Relaxed structures: ZnIn2GeN4

In ZnIn2GeN4, every In atom was replaced by Sc or Y. Each began in the structure of ZnIn2GeN4, and the atoms and the lattice relaxed within its symmetry.

ZnIn2GeN4 (I-42m), relaxed in PBEsol (Quantum ESPRESSO):
{"group": "I-42m", "cell": {"a": 4.757, "c": 9.381}, "sites": [["Ge", "2b", 0, 0, 0.5], ["In", "4d", 0, 0.5, 0.25], ["N", "8i", 0.2332, 0.2332, 0.6106], ["Zn", "2a", 0, 0, 0]]}

ZnIn2GeN4 (I-42m), relaxed in LDA (GPAW):
{"group": "I-42m", "cell": {"a": 4.705, "c": 9.319}, "sites": [["Ge", "2b", 0, 0, 0.5], ["In", "4d", 0, 0.5, 0.25], ["N", "8i", 0.2354, 0.2354, 0.6106], ["Zn", "2a", 0, 0, 0]]}

ZnIn2GeN4 (I-42m), relaxed in vdW-DF2 (VASP):
{"group": "I-42m", "cell": {"a": 4.929, "c": 9.712}, "sites": [["Ge", "2b", 0, 0, 0.5], ["In", "4d", 0, 0.5, 0.25], ["N", "8i", 0.2319, 0.2319, 0.6112], ["Zn", "2a", 0, 0, 0]]}

ZnIn2GeN4 (I-42m), relaxed in B1WC (VASP):
{"group": "I-42m", "cell": {"a": 4.745, "c": 9.341}, "sites": [["Ge", "2b", 0, 0, 0.5], ["In", "4d", 0, 0.5, 0.25], ["N", "8i", 0.2317, 0.2317, 0.6108], ["Zn", "2a", 0, 0, 0]]}

ZnSc2GeN4 (I-42m), relaxed in r2SCAN (VASP):
{"group": "I-42m", "cell": {"a": 4.743, "c": 9.242}, "sites": [["Ge", "2b", 0, 0, 0.5], ["N", "8i", 0.2299, 0.2299, 0.6168], ["Sc", "4d", 0, 0.5, 0.25], ["Zn", "2a", 0, 0, 0]]}

ZnSc2GeN4 (I-42m), relaxed in B1WC (VASP):
{"group": "I-42m", "cell": {"a": 4.709, "c": 9.185}, "sites": [["Ge", "2b", 0, 0, 0.5], ["N", "8i", 0.2298, 0.2298, 0.617], ["Sc", "4d", 0, 0.5, 0.25], ["Zn", "2a", 0, 0, 0]]}

ZnSc2GeN4 (I-42m), relaxed in HSE06 (VASP):
{"group": "I-42m", "cell": {"a": 4.746, "c": 9.22}, "sites": [["Ge", "2b", 0, 0, 0.5], ["N", "8i", 0.2282, 0.2282, 0.6174], ["Sc", "4d", 0, 0.5, 0.25], ["Zn", "2a", 0, 0, 0]]}

ZnY2GeN4 (I-42m), relaxed in LDA (GPAW):
{"group": "I-42m", "cell": {"a": 4.882, "c": 9.441}, "sites": [["Ge", "2b", 0, 0, 0.5], ["N", "8i", 0.2311, 0.2311, 0.6076], ["Y", "4d", 0, 0.5, 0.25], ["Zn", "2a", 0, 0, 0]]}

ZnY2GeN4 (I-42m), relaxed in vdW-DF2 (VASP):
{"group": "I-42m", "cell": {"a": 5.128, "c": 9.753}, "sites": [["Ge", "2b", 0, 0, 0.5], ["N", "8i", 0.2242, 0.2242, 0.6116], ["Y", "4d", 0, 0.5, 0.25], ["Zn", "2a", 0, 0, 0]]}

ZnY2GeN4 (I-42m), relaxed in r2SCAN (VASP):
{"group": "I-42m", "cell": {"a": 4.98, "c": 9.522}, "sites": [["Ge", "2b", 0, 0, 0.5], ["N", "8i", 0.2268, 0.2268, 0.6077], ["Y", "4d", 0, 0.5, 0.25], ["Zn", "2a", 0, 0, 0]]}

ZnY2GeN4 (I-42m), relaxed in B1WC (VASP):
{"group": "I-42m", "cell": {"a": 4.935, "c": 9.472}, "sites": [["Ge", "2b", 0, 0, 0.5], ["N", "8i", 0.227, 0.227, 0.6079], ["Y", "4d", 0, 0.5, 0.25], ["Zn", "2a", 0, 0, 0]]}

ZnY2GeN4 (I-42m), relaxed in HSE06 (VASP):
{"group": "I-42m", "cell": {"a": 4.974, "c": 9.513}, "sites": [["Ge", "2b", 0, 0, 0.5], ["N", "8i", 0.2251, 0.2251, 0.6086], ["Y", "4d", 0, 0.5, 0.25], ["Zn", "2a", 0, 0, 0]]}

ZnSc2GeN4 (I-42m), held on the lattice of ZnIn2GeN4, relaxed in PBEsol (Quantum ESPRESSO):
{"group": "I-42m", "cell": {"a": 4.757, "c": 9.381}, "sites": [["Ge", "2b", 0, 0, 0.5], ["N", "8i", 0.2297, 0.2297, 0.618], ["Sc", "4d", 0, 0.5, 0.25], ["Zn", "2a", 0, 0, 0]]}

ZnSc2GeN4 (I-42m), held on the lattice of ZnIn2GeN4, relaxed in r2SCAN (VASP):
{"group": "I-42m", "cell": {"a": 4.779, "c": 9.406}, "sites": [["Ge", "2b", 0, 0, 0.5], ["N", "8i", 0.2286, 0.2286, 0.6173], ["Sc", "4d", 0, 0.5, 0.25], ["Zn", "2a", 0, 0, 0]]}

ZnSc2GeN4 (I-42m), held on the lattice of ZnIn2GeN4, relaxed in B1WC (VASP):
{"group": "I-42m", "cell": {"a": 4.743, "c": 9.337}, "sites": [["Ge", "2b", 0, 0, 0.5], ["N", "8i", 0.2286, 0.2286, 0.6175], ["Sc", "4d", 0, 0.5, 0.25], ["Zn", "2a", 0, 0, 0]]}

ZnSc2GeN4 (I-42m), held on the lattice of ZnIn2GeN4, relaxed in HSE06 (VASP):
{"group": "I-42m", "cell": {"a": 4.776, "c": 9.374}, "sites": [["Ge", "2b", 0, 0, 0.5], ["N", "8i", 0.227, 0.227, 0.6178], ["Sc", "4d", 0, 0.5, 0.25], ["Zn", "2a", 0, 0, 0]]}
